Relaxed structures: BN

A uniaxial stress strained BN along [1-100]. Positive strain is tensile. The atoms and the rest of the lattice relaxed, so that the only stress is the imposed one.

BN (P63/mmc), relaxed in rVV10 (our DFT code):
{"group": "P6_3/mmc", "cell": {"a": 2.517, "c": 6.642}, "sites": [["B", "2c", "1/3", "2/3", 0.25], ["N", "2d", "1/3", "2/3", 0.75]]}

BN (P63/mmc), relaxed in LDA (CP2K):
{"group": "P6_3/mmc", "cell": {"a": 2.491, "c": 6.523}, "sites": [["B", "2c", "1/3", "2/3", 0.25], ["N", "2d", "1/3", "2/3", 0.75]]}

BN (P63/mmc), -1.5% uniaxial strain along [1-100], relaxed in r2SCAN+rVV10 (our DFT code) (doubtful):
{"group": "Cmcm", "cell": {"a": 2.509, "b": 4.266, "c": 6.527}, "sites": [["B", "4c", 0, 0.3355, 0.75], ["N", "4c", 0, 0.3298, 0.25]]}

BN (P63/mmc), -1.5% uniaxial strain along [1-100], relaxed in rVV10 (our DFT code):
{"group": "Cmcm", "cell": {"a": 2.525, "b": 4.294, "c": 6.642}, "sites": [["B", "4c", 0, 0.3352, 0.75], ["N", "4c", 0, 0.3302, 0.25]]}

BN (P63/mmc), -1.5% uniaxial strain along [1-100], relaxed in LDA (CP2K):
{"group": "Cmcm", "cell": {"a": 2.499, "b": 4.249, "c": 6.526}, "sites": [["B", "4c", 0, 0.339, 0.75], ["N", "4c", 0, 0.3262, 0.25]]}

BN (P63/mmc), -0.75% uniaxial strain along [1-100], relaxed in r2SCAN+rVV10 (our DFT code) (doubtful):
{"group": "Cmcm", "cell": {"a": 2.505, "b": 4.299, "c": 6.526}, "sites": [["B", "4c", 0, 0.334, 0.75], ["N", "4c", 0, 0.332, 0.25]]}

BN (P63/mmc), -0.75% uniaxial strain along [1-100], relaxed in rVV10 (our DFT code):
{"group": "Cmcm", "cell": {"a": 2.521, "b": 4.326, "c": 6.642}, "sites": [["B", "4c", 0, 0.3337, 0.75], ["N", "4c", 0, 0.3323, 0.25]]}

BN (P63/mmc), -0.75% uniaxial strain along [1-100], relaxed in LDA (CP2K):
{"group": "Cmcm", "cell": {"a": 2.495, "b": 4.281, "c": 6.525}, "sites": [["B", "4c", 0, 0.3345, 0.75], ["N", "4c", 0, 0.3315, 0.25]]}

BN (P63/mmc), +0.75% uniaxial strain along [1-100], relaxed in r2SCAN+rVV10 (our DFT code) (doubtful):
{"group": "Cmcm", "cell": {"a": 2.497, "b": 4.364, "c": 6.525}, "sites": [["B", "4c", 0, 0.3318, 0.25], ["N", "4c", 0, 0.3355, 0.75]]}

BN (P63/mmc), +0.75% uniaxial strain along [1-100], relaxed in rVV10 (our DFT code):
{"group": "Cmcm", "cell": {"a": 2.513, "b": 4.392, "c": 6.64}, "sites": [["B", "4c", 0, 0.3316, 0.25], ["N", "4c", 0, 0.3356, 0.75]]}

BN (P63/mmc), +0.75% uniaxial strain along [1-100], relaxed in LDA (CP2K):
{"group": "Cmcm", "cell": {"a": 2.486, "b": 4.346, "c": 6.521}, "sites": [["B", "4c", 0, 0.3316, 0.25], ["N", "4c", 0, 0.3357, 0.75]]}

BN (P63/mmc), +1.5% uniaxial strain along [1-100], relaxed in r2SCAN+rVV10 (our DFT code) (doubtful):
{"group": "Cmcm", "cell": {"a": 2.493, "b": 4.396, "c": 6.523}, "sites": [["B", "4c", 0, 0.3305, 0.25], ["N", "4c", 0, 0.3372, 0.75]]}

BN (P63/mmc), +1.5% uniaxial strain along [1-100], relaxed in rVV10 (our DFT code):
{"group": "Cmcm", "cell": {"a": 2.509, "b": 4.424, "c": 6.64}, "sites": [["B", "4c", 0, 0.3304, 0.25], ["N", "4c", 0, 0.3373, 0.75]]}

BN (P63/mmc), +1.5% uniaxial strain along [1-100], relaxed in LDA (CP2K):
{"group": "Cmcm", "cell": {"a": 2.483, "b": 4.379, "c": 6.518}, "sites": [["B", "4c", 0, 0.3304, 0.25], ["N", "4c", 0, 0.3374, 0.75]]}

BN (P63/mmc), +1.5% uniaxial strain along [1-100], other dimensions held, relaxed in r2SCAN+rVV10 (our DFT code) (doubtful):
{"group": "Cmcm", "cell": {"a": 2.501, "b": 4.396, "c": 6.525}, "sites": [["B", "4c", 0, 0.332, 0.25], ["N", "4c", 0, 0.3355, 0.75]]}

BN (P63/mmc), +1.5% uniaxial strain along [1-100], other dimensions held, relaxed in rVV10 (our DFT code):
{"group": "Cmcm", "cell": {"a": 2.517, "b": 4.424, "c": 6.642}, "sites": [["B", "4c", 0, 0.3325, 0.25], ["N", "4c", 0, 0.335, 0.75]]}

BN (P63/mmc), +1.5% uniaxial strain along [1-100], other dimensions held, relaxed in LDA (CP2K):
{"group": "Cmcm", "cell": {"a": 2.491, "b": 4.379, "c": 6.524}, "sites": [["B", "4c", 0, 0.3315, 0.25], ["N", "4c", 0, 0.3361, 0.75]]}
